Crystal record: Rb2CdI2Cl2 (I4/mmm)

Rb2CdI2Cl2 was built from Rb2CdCl4 (I4/mmm) by replacing 50% of the Cl by I in an ordered pattern.

How was it computed?
Structure relaxed by PBEsol in the program GPAW. Also run on that structure: the hybrid B3LYP (VASP). Relaxed separately: the machine-learned potential PET-MAD-S 1.6 and MS2 (VASP).

Computing times, on virtual CPUs of a shared server
Method | k-points | One run
PBEsol (GPAW) | 5×5×5 | 4.8 min on 2 CPUs
MS2 (VASP) | 5×5×5 | not given
B3LYP (VASP) | 3×3×3 | not given
PET-MAD-S 1.6 | n/a | under 1 s on 1 CPU
One run is the wall time to compute the 7-atom cell from scratch, at fixed geometry with those k-points, plus any analysis of its bands, orbitals and charges, which differs between methods.

Spin-orbit coupling is left out of the properties listed below, though the crystal holds I. The formation energy's elemental references include the I2 molecule.

What does the calculation predict?
Property | Method and value
Band gap (eV) | PBEsol gives 2.34, B3LYP gives 3.78, MS2 gives 2.78
Formation energy (eV/atom) | PBEsol gives −1.492, PET-MAD-S 1.6 gives −1.705, MS2 gives −1.505
Volume per atom (Å³) | PBEsol gives 35.20, PET-MAD-S 1.6 gives 36.27, MS2 gives 36.78
Bulk modulus (GPa) | PET-MAD-S 1.6 gives 17
Harmonic-mean electron mass (m_e) | PBEsol gives 0.422, MS2 gives 0.476

In PBEsol the gap is nearly direct; the valence edge is mainly I p; the conduction edge is mainly Cd s and I p.

What is known of its stability?
At 0 K, PET-MAD-S 1.6 finds no imaginary vibration in a supercell of 28 atoms.

Where are the atoms?
The crystal is tetragonal (I4/mmm). Its primitive cell in POSCAR format:
Rb2CdI2Cl2
1.0
5.2873 0 0
0 5.2873 0
-2.6437 2.6437 8.813
Cl I Rb Cd
2 2 2 1
Direct
0.5 0 0
0 0.5 0
0.1638 0.8362 0.3276
0.8362 0.1638 0.6724
0.374 0.626 0.7481
0.626 0.374 0.2519
0 0 0

Cd has 4 Cl at 2.64 and 2 I at 2.89 Å.